Relaxed structures: Hf3SSe5

In Hf3SSe5, one Hf atom in 12 (site 1 of 3) was replaced by Ti, V or Sn. All runs used one cell of 36 atoms, in which the atoms and the lattice relaxed.

Hf3SSe5 (P3m1), relaxed in PBE+D3(BJ) (VASP):
{"group": "P3m1", "cell": {"a": 3.703, "c": 18.069}, "sites": [["Hf", "1b", "1/3", "2/3", 0.0061], ["Hf", "1b", "1/3", "2/3", 0.3307], ["Hf", "1b", "1/3", "2/3", 0.6676], ["S", "1a", 0, 0, 0.0824], ["Se", "1a", 0, 0, 0.4186], ["Se", "1a", 0, 0, 0.7554], ["Se", "1c", "2/3", "1/3", 0.2428], ["Se", "1c", "2/3", "1/3", 0.5796], ["Se", "1c", "2/3", "1/3", 0.9169]]}

Ti substituting for Hf (site 1 of 3) in Hf3SSe5 (P3m1), 1 in 12, relaxed in PBE+D3(BJ) (VASP):
{"group": "P3m1", "cell": {"a": 7.375, "c": 18.003}, "sites": [["Hf", "1a", 0, 0, 0.3301], ["Hf", "1a", 0, 0, 0.6681], ["Hf", "3d", 0.0001, 0.5, 0.6685], ["Hf", "3d", 0.5, 0, 0.3296], ["Hf", "3d", 0.5006, 0.0012, 0.0074], ["S", "1b", "1/3", "2/3", 0.0834], ["S", "3d", 0.3221, 0.1611, 0.0805], ["Se", "1b", "1/3", "2/3", 0.4182], ["Se", "1b", "1/3", "2/3", 0.7573], ["Se", "1c", "2/3", "1/3", 0.2408], ["Se", "1c", "2/3", "1/3", 0.58], ["Se", "1c", "2/3", "1/3", 0.917], ["Se", "3d", 0.163, 0.326, 0.9182], ["Se", "3d", 0.1664, 0.3328, 0.2413], ["Se", "3d", 0.1669, 0.3337, 0.5798], ["Se", "3d", 0.3329, 0.1665, 0.7569], ["Se", "3d", 0.3338, 0.1669, 0.4184], ["Ti", "1a", 0, 0, 0.0034]]}

Sn substituting for Hf (site 1 of 3) in Hf3SSe5 (P3m1), 1 in 12, relaxed in PBE+D3(BJ) (VASP):
{"group": "P3m1", "cell": {"a": 7.438, "c": 17.995}, "sites": [["Hf", "1a", 0, 0, 0.3314], ["Hf", "1a", 0, 0, 0.6677], ["Hf", "3d", 0.0002, 0.5001, 0.3309], ["Hf", "3d", 0.5002, 0.0004, 0.6671], ["Hf", "3d", 0.5016, 0.0033, 0.0108], ["S", "1b", "1/3", "2/3", 0.0861], ["S", "3d", 0.3271, 0.1635, 0.0821], ["Se", "1b", "1/3", "2/3", 0.419], ["Se", "1b", "1/3", "2/3", 0.7544], ["Se", "1c", "2/3", "1/3", 0.2431], ["Se", "1c", "2/3", "1/3", 0.5789], ["Se", "1c", "2/3", "1/3", 0.9201], ["Se", "3d", 0.1664, 0.3328, 0.5794], ["Se", "3d", 0.1664, 0.3329, 0.2435], ["Se", "3d", 0.1778, 0.3557, 0.915], ["Se", "3d", 0.3337, 0.1668, 0.4191], ["Se", "3d", 0.334, 0.167, 0.7552], ["Sn", "1a", 0, 0, 0.9901]]}
